Relaxed structures: PbHgTe2

Sheets with different numbers of (0001) layers were taken from layered PbHgTe2, stacked as in the bulk. Indices refer to the conventional cell of the ordered crystal (P3m1). Each sheet stands free in vacuum, and its atoms and in-plane lattice relaxed.

PbHgTe2 (P3m1), relaxed in r2SCAN+D3(BJ) (VASP):
{"group": "P3m1", "cell": {"a": 4.582, "c": 16.855}, "sites": [["Hg", "1a", 0, 0, 0.389], ["Hg", "1b", "1/3", "2/3", 0.1112], ["Pb", "1a", 0, 0, 0.5705], ["Pb", "1b", "1/3", "2/3", 0.9293], ["Te", "1b", "1/3", "2/3", 0.3462], ["Te", "1b", "1/3", "2/3", 0.6597], ["Te", "1c", "2/3", "1/3", 0.1542], ["Te", "1c", "2/3", "1/3", 0.84]]}

A sheet of PbHgTe2 (P3m1), 1 layer, relaxed in r2SCAN+D3(BJ) (VASP):
4
Lattice="4.5505 0 0 -2.2753 3.9408 0 0 0 18.364" pbc="T T F"
Te 2.275 1.314 6.499
Pb 0 0 8.02
Hg 0 0 11.083
Te 2.275 1.314 11.867

A sheet of PbHgTe2 (P3m1), 1 layer, relaxed in rev-vdW-DF2 (Quantum ESPRESSO):
4
Lattice="4.5823 0 0 -2.2912 3.9684 0 0 0 18.364" pbc="T T F"
Te 2.291 1.323 6.483
Pb 0 0 8.006
Hg 0 0 11.074
Te 2.291 1.323 11.906

A sheet of PbHgTe2 (P3m1), 2 layers, relaxed in r2SCAN+D3(BJ) (VASP):
8
Lattice="4.5563 0 0 -2.2781 3.9458 0 0 0 26.8388" pbc="T T F"
Te 2.278 1.315 6.44
Pb 0 0 7.957
Hg 0 0 11.012
Te 2.278 1.315 11.78
Te 0 2.631 15.042
Hg 2.278 1.315 15.822
Pb 2.278 1.315 18.88
Te 0 2.631 20.398

A sheet of PbHgTe2 (P3m1), 2 layers, relaxed in rev-vdW-DF2 (Quantum ESPRESSO):
8
Lattice="4.5941 0 0 -2.2971 3.9786 0 0 0 26.8388" pbc="T T F"
Te 2.297 1.326 6.46
Pb 0 0 7.972
Hg 0 0 11.034
Te 2.297 1.326 11.863
Te 0 2.652 14.957
Hg 2.297 1.326 15.799
Pb 2.297 1.326 18.866
Te 0 2.652 20.381

A sheet of PbHgTe2 (P3m1), 3 layers, relaxed in r2SCAN+D3(BJ) (VASP):
12
Lattice="4.5685 0 0 -2.2842 3.9564 0 0 0 35.0766" pbc="T T F"
Te 2.284 1.319 6.418
Pb 0 0 7.925
Hg 0 0 10.981
Te 2.284 1.319 11.733
Te 0 2.638 14.979
Hg 2.284 1.319 15.714
Pb 2.284 1.319 18.778
Te 0 2.638 20.295
Te 2.284 1.319 23.351
Pb 0 0 24.862
Hg 0 0 27.924
Te 2.284 1.319 28.689

A sheet of PbHgTe2 (P3m1), 3 layers, relaxed in rev-vdW-DF2 (Quantum ESPRESSO):
12
Lattice="4.6106 0 0 -2.3053 3.9929 0 0 0 35.0766" pbc="T T F"
Te 2.305 1.331 6.464
Pb 0 0 7.967
Hg 0 0 11.032
Te 2.305 1.331 11.839
Te 0 2.662 14.959
Hg 2.305 1.331 15.75
Pb 2.305 1.331 18.827
Te 0 2.662 20.349
Te 2.305 1.331 23.24
Pb 0 0 24.755
Hg 0 0 27.83
Te 2.305 1.331 28.636
